Relaxed structures: Sn2S3Se

In Sn2S3Se, one Se atom in 4 was replaced by As, Te or Bi. All runs used one cell of 24 atoms, in which the atoms and the lattice relaxed.

As substituting for Se in Sn2S3Se (Ima2), 1 in 4, spin-polarized, relaxed in PBE (GPAW):
24
Lattice="0 0.0185 7.4656 -7.502 0 0 0 -10.7559 -0.0263" pbc="T T T"
Sn -1.876 -8.048 0.004
S -5.627 -0.081 0.048
S -7.464 -2.779 1.833
S -3.789 -2.779 1.833
S -3.69 -7.996 1.888
S -0.061 -7.996 1.888
Sn -7.5 -5.365 1.884
Sn -3.753 -5.365 1.884
As -5.627 -10.666 3.564
Se -1.876 -0.035 3.645
Sn -1.876 -8.054 3.738
S -1.876 -5.444 3.69
S -5.627 -5.247 3.691
Sn -5.627 -2.613 3.699
S -3.682 -8.125 5.615
S -0.069 -8.125 5.615
S -7.449 -2.606 5.633
S -3.804 -2.606 5.633
Sn -7.482 0.003 5.664
Sn -3.771 0.003 5.664
S -1.876 -10.671 7.396
Se -5.627 -5.433 7.4
Se -1.876 -5.334 7.394
Sn -5.627 -2.712 7.458

As substituting for Se in Sn2S3Se (Ima2), 1 in 4, spin-polarized, relaxed in LDA (CP2K):
24
Lattice="0 0.0154 7.2403 -7.2803 0 0 0 -10.4497 -0.0219" pbc="T T T"
Sn -1.82 -7.816 0.009
S -5.46 -0.059 0.094
S -3.623 -7.796 1.836
S -0.017 -7.796 1.836
Sn -7.279 -5.214 1.832
Sn -3.642 -5.214 1.832
S -3.636 -2.673 1.78
S -0.004 -2.673 1.78
As -5.46 -10.334 3.42
Se -1.82 -0.064 3.481
Sn -1.82 -7.834 3.63
S -1.82 -5.27 3.625
S -5.46 -5.117 3.623
Sn -5.46 -2.524 3.589
S -3.616 -7.872 5.449
S -0.024 -7.872 5.449
S -7.271 -2.56 5.459
S -3.65 -2.56 5.459
Sn -7.262 0.001 5.487
Sn -3.658 0.001 5.487
Se -5.46 -5.305 7.141
Se -1.82 -5.161 7.139
S -1.82 -10.392 7.213
Sn -5.46 -2.643 7.232

Te substituting for Se in Sn2S3Se (Ima2), 1 in 4, relaxed in PBE (GPAW):
24
Lattice="0 0.0315 7.5071 -7.6833 0 0 0 -10.6705 -0.0449" pbc="T T T"
Sn -1.921 -7.996 -0.008
Sn -5.762 -2.689 -0.009
S -3.731 -7.936 1.886
S -0.11 -7.936 1.886
Sn -3.837 -5.33 1.877
Sn -0.004 -5.33 1.877
S -7.589 -2.743 1.873
S -3.936 -2.743 1.873
Te -5.762 -10.458 3.49
S -1.921 -5.38 3.678
S -5.762 -5.278 3.678
Sn -5.762 -2.682 3.742
Se -1.921 -0.034 3.746
Sn -1.921 -7.979 3.764
S -7.58 -2.592 5.645
S -3.945 -2.592 5.645
S -3.732 -8.026 5.652
S -0.109 -8.026 5.652
Sn -3.824 0.024 5.678
Sn -0.017 0.024 5.678
S -1.921 -10.589 7.431
Se -5.762 -5.376 7.457
Se -1.921 -5.249 7.45
S -5.762 -0.047 7.456

Te substituting for Se in Sn2S3Se (Ima2), 1 in 4, relaxed in LDA (CP2K):
24
Lattice="0 0.0272 7.3058 -7.4658 0 0 0 -10.364 -0.0388" pbc="T T T"
S -1.866 -10.338 -0.031
Sn -1.866 -7.759 -0.01
Sn -5.599 -2.615 -0.001
S -3.659 -7.732 1.832
S -0.074 -7.732 1.832
Sn -3.728 -5.175 1.825
Sn -0.005 -5.175 1.825
S -7.409 -2.637 1.831
S -3.79 -2.637 1.831
Te -5.599 -10.133 3.363
S -5.599 -5.158 3.613
S -1.866 -5.202 3.614
Se -1.866 -0.069 3.62
Sn -1.866 -7.757 3.664
Sn -5.599 -2.606 3.652
S -3.663 -7.774 5.501
S -0.07 -7.774 5.501
S -7.402 -2.55 5.501
S -3.796 -2.55 5.501
Sn -3.715 0.018 5.525
Sn -0.018 0.018 5.525
Se -5.599 -5.25 7.227
Se -1.866 -5.07 7.217
S -5.599 -0.019 7.282

Bi substituting for Se in Sn2S3Se (Ima2), 1 in 4, relaxed in PBE (GPAW):
24
Lattice="0 0.0517 7.4265 -7.5818 0 0 0 -10.845 -0.0735" pbc="T T T"
Sn -1.895 -8.115 -0.027
Sn -5.686 -2.801 -0.014
S -5.686 -0.109 0.121
S -7.559 -2.835 1.785
S -3.813 -2.835 1.785
S -3.707 -8.068 1.875
S -0.084 -8.068 1.875
Sn -7.579 -5.397 1.864
Sn -3.794 -5.397 1.864
Bi -5.686 -10.472 3.1
Se -1.895 -0.013 3.631
Sn -1.895 -8.109 3.735
S -1.895 -5.506 3.66
S -5.686 -5.255 3.668
Sn -5.686 -2.616 3.657
S -3.711 -8.152 5.58
S -0.08 -8.152 5.58
S -7.512 -2.609 5.61
S -3.86 -2.609 5.61
Sn -3.772 0.009 5.658
Sn -0.018 0.009 5.658
S -1.895 -10.727 7.34
Se -1.895 -5.377 7.343
Se -5.686 -5.468 7.35

Bi substituting for Se in Sn2S3Se (Ima2), 1 in 4, relaxed in LDA (CP2K):
24
Lattice="0 0.0354 7.2389 -7.3572 0 0 0 -10.5254 -0.0501" pbc="T T T"
S -1.839 -10.48 -0.016
Sn -1.839 -7.861 -0.025
Sn -5.518 -2.721 -0.004
S -5.518 -0.079 0.139
S -3.631 -7.844 1.824
S -0.048 -7.844 1.824
Sn -3.678 -5.238 1.825
Sn -0.001 -5.238 1.825
S -3.664 -2.719 1.758
S -0.014 -2.719 1.758
Bi -5.518 -10.16 3.06
Se -1.839 -0.06 3.509
Sn -1.839 -7.888 3.642
S -1.839 -5.327 3.614
S -5.518 -5.134 3.613
Sn -5.518 -2.543 3.58
S -3.646 -7.914 5.443
S -0.033 -7.914 5.443
S -7.334 -2.575 5.475
S -3.702 -2.575 5.475
Sn -3.653 -0.013 5.522
Sn -0.025 -0.013 5.522
Se -5.518 -5.343 7.141
Se -1.839 -5.189 7.132
